Crystal record: RuIr4Si5 (Cmmm)

This crystal was built from RuCo4Al5 (Cmmm; itself made from CoAl by substitution) by replacing Al by Si, then replacing Co by Ir.

We optimised the atoms and lattice with plane-wave PBEsol in VASP, keeping the symmetry. We then ran MVS (VASP) on the result. For comparison we relaxed it with the machine-learned potential PET-OMat-S.

Computing times, on virtual CPUs of a shared Intel Xeon server
Method | k-points | One run
PBEsol (VASP) | 10×7×7 | not given
MVS (VASP) | 10×7×7 | not given
r2SCAN (GPAW) | 10×7×7 | 7.5 min on 8 CPUs
PET-OMat-S | n/a | under 1 s on 1 CPU
PBEsol+DMFT (w2dynamics) | 10×10×10 | not given
One run is the wall time to compute the 10-atom cell from scratch, at fixed geometry with those k-points, plus any analysis of its bands, orbitals and charges, which differs between methods. DMFT's k-points and times are for primitive cells, which can have fewer atoms, and one run covers its bands and all the iterations of its loop.

A machine-learned potential finds that this structure, once disturbed, distorts and gains at least 174 meV per atom. MVS is the meta-GGA “made very simple”, a forerunner of SCAN. The density of states is a broadened average over interpolated bands, and can be 20% or more from the value at the Fermi level itself.

Method | Formation energy (eV/atom) | Volume per atom (Å³) | Density of states at E_F (states/eV per atom)
PBEsol | −0.466 | 12.99 | 0.34
PET-OMat-S | −0.377 | 13.31 | n/a
MVS | n/a | n/a | 0.27

It has no band gap in PBEsol. Dynamical mean-field theory (PBEsol+DMFT in w2dynamics; U = 4.7 eV and J = 0.62 eV on Ru d) describes the paramagnet at 600 K. Such results depend on U and J. The paramagnet is a Fermi liquid. It has a mass enhancement of 1.0 and no large unscreened d moment.

At 0 K, PET-OMat-S finds it unstable, with imaginary vibration at the zone centre (down to 58i cm⁻¹).

The crystal is orthorhombic, Cmmm (No. 65), with a = 3.975 Å, b = 19.909 Å, c = 3.282 Å. Its sites are Si 4i (0, 0.3006, 0), 4i (0, 0.0974, 0), 2b (0, 1/2, 0); Ir 4j (0, 0.3989, 1/2), 4j (0, 0.2005, 1/2); Ru 2d (0, 0, 1/2).